Tetragonal CuLaScO4 from first principles

This crystal was built from MgLaScO4 (I4mm; itself made from MgLa2O4 by substitution) by replacing Mg by Cu.

How was it computed?
PBEsol: plane-wave DFT (VASP), gave the structure
CHGNet 0.3.0: machine-learned potential, relaxed for itself

Computing times, on virtual CPUs of a shared server
Method | k-points | One run
PBEsol (VASP) | 10×10×10 | 2.3 min on 4 CPUs
CHGNet 0.3.0 | n/a | under 1 s on 1 CPU
One run is the wall time to compute the 7-atom cell from scratch, at fixed geometry with those k-points, plus any analysis of its bands, orbitals and charges, which differs between methods.

A machine-learned potential finds that this structure, once disturbed, distorts and gains at least 208 meV per atom. The density of states is a broadened average over interpolated bands, and can be 20% or more from the value at the Fermi level itself.

What does the calculation predict?
Property | Method and value
Formation energy (eV/atom) | PBEsol gives −2.484
Volume per atom (Å³) | PBEsol gives 11.94, CHGNet 0.3.0 gives 12.40
Density of states at E_F (states/eV per atom) | PBEsol gives 0.18

It has no band gap in PBEsol, and the states at the Fermi level are mainly Cu d and O p.

What is known of its stability?
At 0 K, CHGNet 0.3.0 finds it unstable, with imaginary vibration at the zone centre (down to 211i cm⁻¹).

Where are the atoms?
The crystal is tetragonal (I4mm). Its primitive cell in extended XYZ format, in Å:
7
Lattice="0 -3.7054 0 -3.7054 0 0 1.8527 -1.8527 -6.0883" pbc="T T T"
O -1.853 -3.705 -5.92
O 0 -1.853 -5.92
O 0 -3.705 -2.468
O -1.853 -1.853 -3.897
Cu -1.853 -1.853 -6.011
Sc 0 -3.705 -4.472
La -1.853 -1.853 -1.754